Relaxed structures: ZnV2O6

In ZnV2O6, one Zn atom in 4 was replaced by Mg, Cr or Pd. All runs used one cell of 36 atoms, in which the atoms and the lattice relaxed.

Mg substituting for Zn in ZnV2O6 (C2), 1 in 4, relaxed in PBEsol (doubtful: this method may have relaxed the cell to another structure than the given one):
36
Lattice="0 7.1472 0 1.8235 3.5736 -6.5247 -9.6341 0 -1.0783" pbc="T T T"
O -6.717 5.298 -6.739
O -6.757 9.079 -6.742
O -1.83 3.588 -6.009
O -1.877 7.202 -6.007
O -4.216 5.424 -5.713
O -4.233 8.958 -5.728
V -5.835 5.386 -5.35
V -5.839 8.979 -5.342
O 0.635 7.187 -5.063
O 0.634 3.625 -4.923
O -6.109 7.194 -4.877
O -6.002 3.608 -4.794
V -0.966 3.617 -4.589
V -0.971 7.194 -4.63
O -1.216 5.41 -4.095
O -1.187 8.969 -4.076
O -6.594 1.836 -3.508
O -6.624 5.395 -3.527
V -6.84 3.62 -2.973
V -6.844 7.19 -3.014
O -1.809 7.182 -2.809
O -1.701 3.621 -2.726
O -8.445 7.198 -2.68
O -8.446 3.613 -2.54
V -1.976 1.812 -2.253
V -1.971 5.405 -2.261
O -3.595 1.85 -1.89
O -3.578 5.385 -1.875
O -5.933 3.629 -1.596
O -5.98 7.162 -1.594
O -1.094 1.724 -0.864
O -1.053 5.505 -0.861
Zn -4.817 2.377 -0.539
Zn -4.817 5.984 -0.539
Mg 0 0.115 0
Zn 0 3.905 0

Cr substituting for Zn in ZnV2O6 (C2), 1 in 4, spin-polarized, relaxed in PBEsol (doubtful: this method may have relaxed the cell to another structure than the given one):
36
Lattice="0 7.1845 0 1.6826 3.5923 -6.5039 -9.7542 0 -1.3119" pbc="T T T"
O -7.029 5.074 -6.955
O -7.092 9.298 -6.949
O -4.515 5.478 -5.976
O -2.12 7.262 -5.98
O -4.505 8.96 -5.972
O -2.078 3.553 -5.939
V -6.127 5.4 -5.587
V -6.096 9.043 -5.547
O -6.498 7.215 -5.188
O 0.45 7.201 -5.17
O -6.201 3.623 -4.983
O 0.48 3.647 -5.045
V -1.137 7.223 -4.662
V -1.117 3.621 -4.594
O -1.374 5.417 -4.135
O -1.279 9.008 -4.086
O -6.697 1.825 -3.681
O -6.793 5.416 -3.729
V -6.935 3.631 -3.154
V -6.954 7.213 -3.221
O -8.552 7.239 -2.771
O -1.871 7.215 -2.833
O -8.521 3.609 -2.646
O -1.574 3.623 -2.628
V -1.975 5.451 -2.269
V -1.945 1.808 -2.229
O -5.993 7.146 -1.876
O -3.556 1.885 -1.84
O -5.951 3.669 -1.836
O -3.567 5.368 -1.844
O -1.043 1.481 -0.861
O -0.979 5.705 -0.867
Zn -4.877 2.549 -0.656
Zn -4.877 6.11 -0.656
Cr 0 0.072 0
Zn 0 4.154 0

Pd substituting for Zn in ZnV2O6 (C2), 1 in 4, relaxed in PBEsol (doubtful: this method may have relaxed the cell to another structure than the given one):
36
Lattice="-0.1961 7.1548 -0.1959 1.6914 3.7126 -6.6489 -9.722 0.3056 -1.1568" pbc="T T T"
O -6.976 9.101 -7.005
O -7.053 5.484 -6.919
O -2.109 7.391 -6.306
O -2.12 3.769 -6.204
O -4.528 5.695 -5.981
O -4.525 9.21 -5.921
V -6.141 9.185 -5.583
V -6.122 5.613 -5.538
O 0.354 7.494 -5.251
O 0.397 3.808 -5.211
O -6.427 7.395 -5.056
O -6.284 3.827 -4.963
V -1.249 7.445 -4.892
V -1.228 3.842 -4.833
O -1.476 5.654 -4.355
O -1.62 9.218 -4.435
O -6.763 5.632 -3.653
O -6.548 2.07 -3.467
V -7.044 7.438 -3.177
V -6.902 3.87 -3.071
O -1.954 3.895 -2.977
O -1.856 7.451 -2.958
O -8.672 7.452 -2.837
O -8.49 3.82 -2.67
V -2.116 5.666 -2.494
V -2.113 2.086 -2.397
O -3.705 5.695 -2.098
O -3.732 1.99 -2.048
O -6.178 7.351 -1.766
O -5.955 4.008 -1.672
O -1.132 5.596 -1.072
O -1.249 2.328 -1.014
Zn -5.154 5.891 -0.828
Zn -4.995 2.502 -0.706
Zn -0.227 3.891 -0.225
Pd -0.02 0.023 -0.015
